Crystal record: CoCuBi3 (P63mc)

This crystal was modelled from Cu2Sn3 (P63/mmc) by replacing 50% of the Cu by Co in an ordered pattern, then replacing Sn by Bi.

How was it computed?
VASP relaxed the cell in r2SCAN, with PBE PAW potentials (Co, Cu, Bi_d), a 500 eV cutoff, Gaussian smearing of 0.1 eV. A copy was also relaxed with PBEsol (VASP) and the machine-learned potential MACE-MPA-0.

Computing times, on virtual CPUs of a shared Intel Xeon server
Method | k-points | One run
r2SCAN (VASP) | 9×9×3 | not given
r2SCAN (GPAW) | 9×9×3 | 3.5 min on 8 CPUs
PBEsol (VASP) | 9×9×3 | not given
SCAN+rVV10 (VASP) | 9×9×3 | not given
LAK (VASP) | 9×9×3 | not given
MACE-MPA-0 | n/a | under 1 s on 1 CPU
One run is the wall time to compute the 10-atom cell from scratch, at fixed geometry with those k-points, plus any analysis of its bands, orbitals and charges, which differs between methods.

The properties listed below are for a state with no moment on Co. The density of states is a broadened average over interpolated bands, and can be 20% or more from the value at the Fermi level itself.

Where are the atoms?
Hexagonal, P63mc (No. 186), with a = 4.445 Å, c = 13.297 Å
Co 2b (1/3, 2/3, 0.1444)
Cu 2b (1/3, 2/3, 0.3406)
Bi 2a (0, 0, 0.2460), 2b (2/3, 1/3, 0.0862), 2b (2/3, 1/3, 0.4328)

What is known of its stability?
At 0 K, MACE-MPA-0 finds no imaginary vibration in a supercell of 40 atoms. In r2SCAN it is unstable against its elements.

What does the calculation predict?
Method | Formation energy (eV/atom) | Volume per atom (Å³) | Bulk modulus (GPa) | Density of states at E_F (states/eV per atom)
r2SCAN | 0.301 | 22.76 | n/a | 0.74
PBEsol | 0.181 | 22.17 | n/a | 0.75
MACE-MPA-0 | 0.158 | 23.21 | 62 | n/a

It has no band gap in r2SCAN, and the states at the Fermi level are mainly Co d.